Relaxed structures: AlB3N2P2

In AlB3N2P2, every Al atom was replaced by Ga or In. Each began in the structure of AlB3N2P2, and the atoms and the lattice relaxed within its symmetry.

AlB3N2P2 (P3m1), unstable to distortion according to a learned potential, relaxed in rev-vdW-DF2 (VASP):
{"group": "P3m1", "cell": {"a": 3.057, "c": 13.675}, "sites": [["Al", "1a", 0, 0, 0.8742], ["B", "1a", 0, 0, 0.123], ["B", "1a", 0, 0, 0.3804], ["B", "1a", 0, 0, 0.6231], ["N", "1b", "1/3", "2/3", 0.8738], ["N", "1c", "2/3", "1/3", 0.6235], ["P", "1b", "1/3", "2/3", 0.3809], ["P", "1c", "2/3", "1/3", 0.121]]}

GaB3N2P2 (P3m1), unstable to distortion according to a learned potential, relaxed in rev-vdW-DF2 (VASP):
{"group": "P3m1", "cell": {"a": 3.081, "c": 13.704}, "sites": [["B", "1a", 0, 0, 0.1234], ["B", "1a", 0, 0, 0.3818], ["B", "1a", 0, 0, 0.6237], ["Ga", "1a", 0, 0, 0.8709], ["N", "1b", "1/3", "2/3", 0.8716], ["N", "1c", "2/3", "1/3", 0.624], ["P", "1b", "1/3", "2/3", 0.3819], ["P", "1c", "2/3", "1/3", 0.1227]]}

InB3N2P2 (P3m1), unstable to distortion according to a learned potential, relaxed in rev-vdW-DF2 (VASP):
{"group": "P3m1", "cell": {"a": 3.109, "c": 13.305}, "sites": [["B", "1a", 0, 0, 0.1069], ["B", "1a", 0, 0, 0.3816], ["B", "1a", 0, 0, 0.628], ["In", "1a", 0, 0, 0.9095], ["N", "1b", "1/3", "2/3", 0.8376], ["N", "1c", "2/3", "1/3", 0.6262], ["P", "1b", "1/3", "2/3", 0.3798], ["P", "1c", "2/3", "1/3", 0.1304]]}

GaB3N2P2 (P3m1), held on the lattice of AlB3N2P2, relaxed in rev-vdW-DF2 (VASP):
{"group": "P3m1", "cell": {"a": 3.057, "c": 13.737}, "sites": [["B", "1a", 0, 0, 0.1237], ["B", "1a", 0, 0, 0.3816], ["B", "1a", 0, 0, 0.6235], ["Ga", "1a", 0, 0, 0.8712], ["N", "1b", "1/3", "2/3", 0.8718], ["N", "1c", "2/3", "1/3", 0.6239], ["P", "1b", "1/3", "2/3", 0.3816], ["P", "1c", "2/3", "1/3", 0.1226]]}
